Relaxed structures: WSnSe4

The amount of Sb in WSnSe4 was varied, by putting it in place of one Se atom (next to 3 W) in cells of 24 and 6 atoms. In each cell the atoms and the lattice relaxed.

WSnSe4 (P-6m2), relaxed in rev-vdW-DF2 (Quantum ESPRESSO):
{"group": "P-6m2", "cell": {"a": 3.518, "c": 12.963}, "sites": [["Se", "2g", 0, 0, 0.1237], ["Se", "2i", "2/3", "1/3", 0.3623], ["Sn", "1b", 0, 0, 0.5], ["W", "1e", "2/3", "1/3", 0]]}

Sb substituting for Se (next to 3 W) in WSnSe4 (P-6m2), 6.25% Sb, relaxed in rev-vdW-DF2 (Quantum ESPRESSO):
{"group": "P3m1", "cell": {"a": 7.105, "c": 12.573}, "sites": [["Sb", "1a", 0, 0, 0.8512], ["Se", "1a", 0, 0, 0.1152], ["Se", "1b", "1/3", "2/3", 0.3555], ["Se", "1b", "1/3", "2/3", 0.6363], ["Se", "3d", 0.0012, 0.5006, 0.1258], ["Se", "3d", 0.0012, 0.5006, 0.8724], ["Se", "3d", 0.3198, 0.1599, 0.3648], ["Se", "3d", 0.3456, 0.1728, 0.6494], ["Sn", "1a", 0, 0, 0.5186], ["Sn", "3d", 0.5006, 0.0011, 0.4978], ["W", "1b", "1/3", "2/3", 0.9991], ["W", "3d", 0.3435, 0.1717, 0.9977]]}

Sb substituting for Se (next to 3 W) in WSnSe4 (P-6m2), 25% Sb, relaxed in rev-vdW-DF2 (Quantum ESPRESSO) (doubtful):
6
Lattice="3.6666 0 0 -1.8333 3.1754 0 0 0 12.0782" pbc="T T T"
W 0 0 0.009
Se 0 2.117 1.429
Se 0 0 4.378
Sn 0 2.117 6.083
Se 0 0 7.996
Sb 0 2.117 10.3
